Computed properties of Rh4AuPb3 (P4/mmm)

This crystal was built from Rh4AuIn3 (P4/mmm) by replacing In by Pb.

Method
We optimised the atoms and lattice with plane-wave r2SCAN in VASP, keeping the symmetry. For comparison we relaxed it with PBEsol (VASP), the machine-learned potential PET-OMat-S and BEEF-vdW (VASP).

Computing times, on virtual CPUs of a shared Intel Xeon server
Method | k-points | One run
r2SCAN (VASP) | 8×8×6 | not given
r2SCAN (GPAW) | 8×8×6 | 3.1 min on 8 CPUs
PBEsol (VASP) | 8×8×6 | not given
BEEF-vdW (VASP) | 8×8×6 | not given
r2SCAN+rVV10 (VASP) | 8×8×6 | not given
PET-OMat-S | n/a | under 1 s on 1 CPU
One run is the wall time to compute the 8-atom cell from scratch, at fixed geometry with those k-points, plus any analysis of its bands, orbitals and charges, which differs between methods.

BEEF-vdW is a GGA with nonlocal correlation for dispersion forces, fitted with surface chemistry in mind. The density of states is a broadened average over interpolated bands, and can be 20% or more from the value at the Fermi level itself.

Structure
data_Rh4AuPb3
_symmetry_space_group_name_H-M 'P4/mmm'
_symmetry_Int_Tables_number 123
_cell_length_a 4.487
_cell_length_b 4.487
_cell_length_c 7.079
_cell_angle_alpha 90
_cell_angle_beta 90
_cell_angle_gamma 90
loop_
_atom_site_label
_atom_site_fract_x
_atom_site_fract_y
_atom_site_fract_z
Rh1 0 0.5 0.2484
Pb1 0 0 0.5
Pb2 0.5 0.5 0
Pb3 0.5 0.5 0.5
Au1 0 0 0

Properties
Method | Formation energy (eV/atom) | Volume per atom (Å³) | Bulk modulus (GPa) | Density of states at E_F (states/eV per atom)
r2SCAN | 0.040 | 17.82 | n/a | 0.39
PBEsol | 0.066 | 17.38 | n/a | 0.41
PET-OMat-S | 0.085 | 18.32 | 125 | n/a
BEEF-vdW | 0.048 | 18.73 | n/a | 0.46

It has no band gap in r2SCAN, and the states at the Fermi level are mainly Rh d.

Stability
At 0 K, PET-OMat-S finds no imaginary vibration in a supercell of 64 atoms. In r2SCAN it is unstable against its elements.